Relaxed structures: Al4As3P

In Al4As3P, one Al atom in 16 was replaced by Ni, Zn or Pb. All runs used one cell of 32 atoms, in which the atoms and the lattice relaxed.

Ni substituting for Al in Al4As3P (P-43m), 1 in 16, spin-polarized, relaxed in r2SCAN (VASP):
{"group": "R3m", "cell": {"a": 15.855, "c": 9.722}, "sites": [["Al", "9b", 0.0814, 0.1629, 0.6699], ["Al", "9b", 0.1667, 0.3335, 0.3292], ["Al", "9b", 0.1686, 0.0843, 0.3335], ["Al", "18c", 0.0032, 0.2502, 0.0015], ["As", "9b", 0.0833, 0.1666, 0.4175], ["As", "9b", 0.1606, 0.0803, 0.0809], ["As", "18c", 0.0007, 0.2507, 0.7502], ["Ni", "3a", 0, 0, 0.9916], ["P", "3a", 0, 0, 0.7563], ["P", "9b", 0.1669, 0.3338, 0.0831]]}

Ni substituting for Al in Al4As3P (P-43m), 1 in 16, spin-polarized, relaxed in PBE (VASP) (doubtful):
{"group": "R3m", "cell": {"a": 15.955, "c": 9.839}, "sites": [["Al", "9b", 0.0811, 0.1622, 0.6691], ["Al", "9b", 0.1669, 0.3337, 0.3287], ["Al", "9b", 0.1691, 0.0845, 0.3334], ["Al", "18c", 0.0032, 0.2491, 0.0024], ["As", "9b", 0.0834, 0.1668, 0.4171], ["As", "9b", 0.1566, 0.0783, 0.082], ["As", "18c", 0.0011, 0.2508, 0.7511], ["Ni", "3a", 0, 0, 0.9839], ["P", "3a", 0, 0, 0.7536], ["P", "9b", 0.1669, 0.3337, 0.0837]]}

Zn substituting for Al in Al4As3P (P-43m), 1 in 16, relaxed in r2SCAN (VASP):
{"group": "R3m", "cell": {"a": 15.892, "c": 9.749}, "sites": [["Al", "9b", 0, 0.5, 0.9957], ["Al", "9b", 0.0813, 0.1625, 0.6677], ["Al", "9b", 0.17, 0.085, 0.3333], ["Al", "18c", 0.0022, 0.2503, 0.0026], ["As", "9b", 0.0834, 0.1667, 0.416], ["As", "9b", 0.1658, 0.0829, 0.0838], ["As", "18c", 0.0838, 0.4171, 0.4174], ["P", "3a", 0, 0, 0.7481], ["P", "9b", 0.0004, 0.5002, 0.7505], ["Zn", "3a", 0, 0, 0.9912]]}

Pb substituting for Al in Al4As3P (P-43m), 1 in 16, spin-polarized, relaxed in r2SCAN (VASP):
{"group": "R3m", "cell": {"a": 16.024, "c": 9.852}, "sites": [["Al", "9b", 0.0831, 0.1662, 0.6618], ["Al", "9b", 0.1668, 0.3337, 0.329], ["Al", "9b", 0.1717, 0.0858, 0.34], ["Al", "18c", 0.0029, 0.2547, 0.0019], ["As", "9b", 0.084, 0.168, 0.4134], ["As", "9b", 0.1848, 0.0924, 0.094], ["As", "18c", 0.0854, 0.4173, 0.4177], ["P", "3a", 0, 0, 0.7165], ["P", "9b", 0.0013, 0.5006, 0.7527], ["Pb", "3a", 0, 0, 0.9932]]}

Pb substituting for Al in Al4As3P (P-43m), 1 in 16, spin-polarized, relaxed in PBE (VASP):
{"group": "R3m", "cell": {"a": 16.17, "c": 9.939}, "sites": [["Al", "9b", 0.0829, 0.1658, 0.6618], ["Al", "9b", 0.1668, 0.3336, 0.3287], ["Al", "9b", 0.1721, 0.086, 0.3401], ["Al", "18c", 0.0032, 0.255, 0.0019], ["As", "9b", 0.0839, 0.1679, 0.4133], ["As", "9b", 0.1852, 0.0926, 0.0939], ["As", "18c", 0.0854, 0.4173, 0.4175], ["P", "3a", 0, 0, 0.7177], ["P", "9b", 0.0013, 0.5007, 0.7527], ["Pb", "3a", 0, 0, 0.9939]]}
